Relaxed structures: Ba4ZnIn2

In Ba4ZnIn2, one In atom in 8 was replaced by Al, Ga or Pb. All runs used one cell of 28 atoms, in which the atoms and the lattice relaxed.

Ba4ZnIn2 (I4/mmm), relaxed in r2SCAN:
{"group": "I4/mmm", "cell": {"a": 8.483, "c": 8.241}, "sites": [["Ba", "8f", 0.25, 0.25, 0.25], ["In", "4c", 0, 0.5, 0], ["Zn", "2a", 0, 0, 0]]}

Ba4ZnIn2 (I4/mmm), relaxed in PBEsol:
{"group": "I4/mmm", "cell": {"a": 8.294, "c": 8.094}, "sites": [["Ba", "8f", 0.25, 0.25, 0.25], ["In", "4c", 0, 0.5, 0], ["Zn", "2a", 0, 0, 0]]}

Ba4ZnIn2 (I4/mmm), relaxed in HSE06:
{"group": "I4/mmm", "cell": {"a": 8.551, "c": 8.246}, "sites": [["Ba", "8f", 0.25, 0.25, 0.25], ["In", "4c", 0, 0.5, 0], ["Zn", "2a", 0, 0, 0]]}

Ba4ZnIn2 (I4/mmm), relaxed in HSE12s:
{"group": "I4/mmm", "cell": {"a": 8.567, "c": 8.276}, "sites": [["Ba", "8f", 0.25, 0.25, 0.25], ["In", "4c", 0, 0.5, 0], ["Zn", "2a", 0, 0, 0]]}

Al substituting for In in Ba4ZnIn2 (I4/mmm), 1 in 8, relaxed in r2SCAN:
{"group": "Fmmm", "cell": {"a": 16.448, "b": 16.933, "c": 16.937}, "sites": [["Al", "4a", 0, 0, 0], ["Ba", "32p", 0.1239, 0.1239, 0.1241], ["Ba", "32p", 0.1252, 0.1252, 0.3748], ["In", "4b", 0, 0, 0.5], ["In", "8c", 0, 0.25, 0.25], ["In", "8f", 0.25, 0.25, 0.25], ["In", "8g", 0.2499, 0, 0.5], ["Zn", "8d", 0.25, 0, 0.25], ["Zn", "8h", 0, 0.2498, 0.5]]}

Al substituting for In in Ba4ZnIn2 (I4/mmm), 1 in 8, relaxed in PBEsol:
{"group": "Fmmm", "cell": {"a": 16.149, "b": 16.553, "c": 16.561}, "sites": [["Al", "4a", 0, 0, 0], ["Ba", "32p", 0.1237, 0.1238, 0.1241], ["Ba", "32p", 0.1253, 0.1252, 0.3749], ["In", "4b", 0, 0, 0.5], ["In", "8c", 0, 0.25, 0.25], ["In", "8f", 0.25, 0.25, 0.25], ["In", "8g", 0.25, 0, 0.5], ["Zn", "8d", 0.25, 0, 0.25], ["Zn", "8h", 0, 0.2499, 0.5]]}

Al substituting for In in Ba4ZnIn2 (I4/mmm), 1 in 8, relaxed in HSE06:
{"group": "Fmmm", "cell": {"a": 16.459, "b": 17.06, "c": 17.064}, "sites": [["Al", "4a", 0, 0, 0], ["Ba", "32p", 0.1237, 0.1236, 0.1239], ["Ba", "32p", 0.1253, 0.1252, 0.3749], ["In", "4b", 0, 0, 0.5], ["In", "8c", 0, 0.25, 0.25], ["In", "8f", 0.25, 0.25, 0.25], ["In", "8g", 0.2498, 0, 0.5], ["Zn", "8d", 0.25, 0, 0.25], ["Zn", "8h", 0, 0.2497, 0.5]]}

Al substituting for In in Ba4ZnIn2 (I4/mmm), 1 in 8, relaxed in HSE12s:
{"group": "Fmmm", "cell": {"a": 16.517, "b": 17.091, "c": 17.095}, "sites": [["Al", "4a", 0, 0, 0], ["Ba", "32p", 0.1237, 0.1236, 0.1239], ["Ba", "32p", 0.1253, 0.1252, 0.3748], ["In", "4b", 0, 0, 0.5], ["In", "8c", 0, 0.25, 0.25], ["In", "8f", 0.25, 0.25, 0.25], ["In", "8g", 0.2498, 0, 0.5], ["Zn", "8d", 0.25, 0, 0.25], ["Zn", "8h", 0, 0.2497, 0.5]]}

Ga substituting for In in Ba4ZnIn2 (I4/mmm), 1 in 8, relaxed in r2SCAN:
{"group": "Fmmm", "cell": {"a": 16.434, "b": 16.885, "c": 16.897}, "sites": [["Ba", "32p", 0.1229, 0.1229, 0.1228], ["Ba", "32p", 0.1254, 0.1256, 0.3746], ["Ga", "4a", 0, 0, 0], ["In", "4b", 0, 0, 0.5], ["In", "8c", 0, 0.25, 0.25], ["In", "8f", 0.25, 0.25, 0.25], ["In", "8g", 0.2481, 0, 0.5], ["Zn", "8e", 0.25, 0.25, 0], ["Zn", "8i", 0, 0, 0.2517]]}

Ga substituting for In in Ba4ZnIn2 (I4/mmm), 1 in 8, relaxed in PBEsol:
{"group": "Fmmm", "cell": {"a": 16.14, "b": 16.513, "c": 16.525}, "sites": [["Ba", "32p", 0.1228, 0.1229, 0.1228], ["Ba", "32p", 0.1254, 0.1256, 0.3746], ["Ga", "4a", 0, 0, 0], ["In", "4b", 0, 0, 0.5], ["In", "8c", 0, 0.25, 0.25], ["In", "8f", 0.25, 0.25, 0.25], ["In", "8g", 0.2481, 0, 0.5], ["Zn", "8e", 0.25, 0.25, 0], ["Zn", "8i", 0, 0, 0.2517]]}

Ga substituting for In in Ba4ZnIn2 (I4/mmm), 1 in 8, relaxed in HSE06:
{"group": "Fmmm", "cell": {"a": 16.452, "b": 17.024, "c": 17.032}, "sites": [["Ba", "32p", 0.1231, 0.123, 0.1228], ["Ba", "32p", 0.1253, 0.1255, 0.3747], ["Ga", "4a", 0, 0, 0], ["In", "4b", 0, 0, 0.5], ["In", "8c", 0, 0.25, 0.25], ["In", "8f", 0.25, 0.25, 0.25], ["In", "8g", 0.2481, 0, 0.5], ["Zn", "8e", 0.25, 0.25, 0], ["Zn", "8i", 0, 0, 0.2515]]}

Ga substituting for In in Ba4ZnIn2 (I4/mmm), 1 in 8, relaxed in HSE12s:
{"group": "Fmmm", "cell": {"a": 16.512, "b": 17.057, "c": 17.066}, "sites": [["Ba", "32p", 0.1231, 0.123, 0.1229], ["Ba", "32p", 0.1253, 0.1255, 0.3747], ["Ga", "4a", 0, 0, 0], ["In", "4b", 0, 0, 0.5], ["In", "8c", 0, 0.25, 0.25], ["In", "8f", 0.25, 0.25, 0.25], ["In", "8g", 0.2482, 0, 0.5], ["Zn", "8e", 0.25, 0.25, 0], ["Zn", "8i", 0, 0, 0.2514]]}

Pb substituting for In in Ba4ZnIn2 (I4/mmm), 1 in 8, relaxed in r2SCAN:
{"group": "Fmmm", "cell": {"a": 16.516, "b": 16.942, "c": 16.999}, "sites": [["Ba", "32p", 0.1251, 0.1252, 0.3752], ["Ba", "32p", 0.1251, 0.1244, 0.125], ["In", "4b", 0, 0, 0.5], ["In", "8c", 0, 0.25, 0.25], ["In", "8f", 0.25, 0.25, 0.25], ["In", "8g", 0.2485, 0, 0.5], ["Pb", "4a", 0, 0, 0], ["Zn", "8e", 0.25, 0.25, 0], ["Zn", "8i", 0, 0, 0.2534]]}

Pb substituting for In in Ba4ZnIn2 (I4/mmm), 1 in 8, relaxed in PBEsol:
{"group": "Fmmm", "cell": {"a": 16.219, "b": 16.575, "c": 16.631}, "sites": [["Ba", "32p", 0.125, 0.1251, 0.3753], ["Ba", "32p", 0.1254, 0.1247, 0.1254], ["In", "4b", 0, 0, 0.5], ["In", "8c", 0, 0.25, 0.25], ["In", "8f", 0.25, 0.25, 0.25], ["In", "8g", 0.2492, 0, 0.5], ["Pb", "4a", 0, 0, 0], ["Zn", "8e", 0.25, 0.25, 0], ["Zn", "8i", 0, 0, 0.2522]]}

Pb substituting for In in Ba4ZnIn2 (I4/mmm), 1 in 8, relaxed in HSE06:
{"group": "Fmmm", "cell": {"a": 16.514, "b": 17.073, "c": 17.144}, "sites": [["Ba", "32p", 0.125, 0.1243, 0.1248], ["Ba", "32p", 0.1252, 0.1253, 0.3753], ["In", "4b", 0, 0, 0.5], ["In", "8c", 0, 0.25, 0.25], ["In", "8f", 0.25, 0.25, 0.25], ["In", "8g", 0.2486, 0, 0.5], ["Pb", "4a", 0, 0, 0], ["Zn", "8e", 0.25, 0.25, 0], ["Zn", "8i", 0, 0, 0.2539]]}

Pb substituting for In in Ba4ZnIn2 (I4/mmm), 1 in 8, relaxed in HSE12s:
{"group": "Fmmm", "cell": {"a": 16.579, "b": 17.102, "c": 17.167}, "sites": [["Ba", "32p", 0.1249, 0.1242, 0.1247], ["Ba", "32p", 0.1251, 0.1253, 0.3752], ["In", "4b", 0, 0, 0.5], ["In", "8c", 0, 0.25, 0.25], ["In", "8f", 0.25, 0.25, 0.25], ["In", "8g", 0.2485, 0, 0.5], ["Pb", "4a", 0, 0, 0], ["Zn", "8e", 0.25, 0.25, 0], ["Zn", "8i", 0, 0, 0.2537]]}
